Relaxed structures: TiIrCo2

In TiIrCo2, one Ti atom in 8 was replaced by Zr or Hf. All runs used one cell of 32 atoms, in which the atoms and the lattice relaxed.

TiIrCo2 (P4/mmm), relaxed in PBEsol:
{"group": "P4/mmm", "cell": {"a": 3.651, "c": 3.625}, "sites": [["Co", "2e", 0, 0.5, 0.5], ["Ir", "1c", 0.5, 0.5, 0], ["Ti", "1a", 0, 0, 0]]}

TiIrCo2 (P4/mmm), relaxed in r2SCAN+SOC:
{"group": "P4/mmm", "cell": {"a": 3.662, "c": 3.652}, "sites": [["Co", "2e", 0, 0.5, 0.5], ["Ir", "1c", 0.5, 0.5, 0], ["Ti", "1a", 0, 0, 0]]}

TiIrCo2 (P4/mmm), relaxed in HSE06:
{"group": "P4/mmm", "cell": {"a": 3.635, "c": 3.667}, "sites": [["Co", "2e", 0, 0.5, 0.5], ["Ir", "1c", 0.5, 0.5, 0], ["Ti", "1a", 0, 0, 0]]}

Zr substituting for Ti in TiIrCo2 (P4/mmm), 1 in 8, relaxed in r2SCAN:
{"group": "I4/mmm", "cell": {"a": 7.356, "c": 14.687}, "sites": [["Co", "16n", 0, 0.2494, 0.3739], ["Co", "16n", 0, 0.2568, 0.1267], ["Ir", "8f", 0.25, 0.25, 0.25], ["Ir", "8h", 0.2439, 0.2439, 0.5], ["Ti", "2b", 0, 0, 0.5], ["Ti", "4c", 0, 0.5, 0], ["Ti", "4d", 0, 0.5, 0.25], ["Ti", "4e", 0, 0, 0.2487], ["Zr", "2a", 0, 0, 0]]}

Zr substituting for Ti in TiIrCo2 (P4/mmm), 1 in 8, relaxed in PBEsol:
{"group": "I4/mmm", "cell": {"a": 7.342, "c": 14.536}, "sites": [["Co", "16n", 0, 0.2495, 0.3739], ["Co", "16n", 0, 0.2567, 0.1268], ["Ir", "8f", 0.25, 0.25, 0.25], ["Ir", "8h", 0.2441, 0.2441, 0.5], ["Ti", "2b", 0, 0, 0.5], ["Ti", "4c", 0, 0.5, 0], ["Ti", "4d", 0, 0.5, 0.25], ["Ti", "4e", 0, 0, 0.2487], ["Zr", "2a", 0, 0, 0]]}

Zr substituting for Ti in TiIrCo2 (P4/mmm), 1 in 8, relaxed in r2SCAN+SOC:
{"group": "I4/mmm", "cell": {"a": 7.366, "c": 14.646}, "sites": [["Co", "16n", 0, 0.2494, 0.3739], ["Co", "16n", 0, 0.2567, 0.1267], ["Ir", "8f", 0.25, 0.25, 0.25], ["Ir", "8h", 0.244, 0.244, 0.5], ["Ti", "2b", 0, 0, 0.5], ["Ti", "4c", 0, 0.5, 0], ["Ti", "4d", 0, 0.5, 0.25], ["Ti", "4e", 0, 0, 0.2487], ["Zr", "2a", 0, 0, 0]]}

Zr substituting for Ti in TiIrCo2 (P4/mmm), 1 in 8, relaxed in HSE06:
{"group": "I4/mmm", "cell": {"a": 7.31, "c": 14.708}, "sites": [["Co", "16n", 0, 0.2487, 0.3739], ["Co", "16n", 0, 0.2556, 0.1262], ["Ir", "8f", 0.25, 0.25, 0.25], ["Ir", "8h", 0.2437, 0.2437, 0.5], ["Ti", "2b", 0, 0, 0.5], ["Ti", "4c", 0, 0.5, 0], ["Ti", "4d", 0, 0.5, 0.25], ["Ti", "4e", 0, 0, 0.2491], ["Zr", "2a", 0, 0, 0]]}

Hf substituting for Ti in TiIrCo2 (P4/mmm), 1 in 8, relaxed in r2SCAN:
{"group": "I4/mmm", "cell": {"a": 7.351, "c": 14.679}, "sites": [["Co", "16n", 0, 0.2495, 0.374], ["Co", "16n", 0, 0.2558, 0.1265], ["Hf", "2a", 0, 0, 0], ["Ir", "8f", 0.25, 0.25, 0.25], ["Ir", "8h", 0.2447, 0.2447, 0.5], ["Ti", "2b", 0, 0, 0.5], ["Ti", "4c", 0, 0.5, 0], ["Ti", "4d", 0, 0.5, 0.25], ["Ti", "4e", 0, 0, 0.2488]]}

Hf substituting for Ti in TiIrCo2 (P4/mmm), 1 in 8, relaxed in PBEsol:
{"group": "I4/mmm", "cell": {"a": 7.339, "c": 14.53}, "sites": [["Co", "16n", 0, 0.2495, 0.374], ["Co", "16n", 0, 0.2559, 0.1266], ["Hf", "2a", 0, 0, 0], ["Ir", "8f", 0.25, 0.25, 0.25], ["Ir", "8h", 0.2448, 0.2448, 0.5], ["Ti", "2b", 0, 0, 0.5], ["Ti", "4c", 0, 0.5, 0], ["Ti", "4d", 0, 0.5, 0.25], ["Ti", "4e", 0, 0, 0.2487]]}

Hf substituting for Ti in TiIrCo2 (P4/mmm), 1 in 8, relaxed in r2SCAN+SOC:
{"group": "I4/mmm", "cell": {"a": 7.361, "c": 14.638}, "sites": [["Co", "16n", 0, 0.2494, 0.374], ["Co", "16n", 0, 0.2557, 0.1265], ["Hf", "2a", 0, 0, 0], ["Ir", "8f", 0.25, 0.25, 0.25], ["Ir", "8h", 0.2448, 0.2448, 0.5], ["Ti", "2b", 0, 0, 0.5], ["Ti", "4c", 0, 0.5, 0], ["Ti", "4d", 0, 0.5, 0.25], ["Ti", "4e", 0, 0, 0.2488]]}

Hf substituting for Ti in TiIrCo2 (P4/mmm), 1 in 8, relaxed in HSE06:
{"group": "I4/mmm", "cell": {"a": 7.309, "c": 14.701}, "sites": [["Co", "16n", 0, 0.2488, 0.3739], ["Co", "16n", 0, 0.2551, 0.1261], ["Hf", "2a", 0, 0, 0], ["Ir", "8f", 0.25, 0.25, 0.25], ["Ir", "8h", 0.2443, 0.2443, 0.5], ["Ti", "2b", 0, 0, 0.5], ["Ti", "4c", 0, 0.5, 0], ["Ti", "4d", 0, 0.5, 0.25], ["Ti", "4e", 0, 0, 0.249]]}
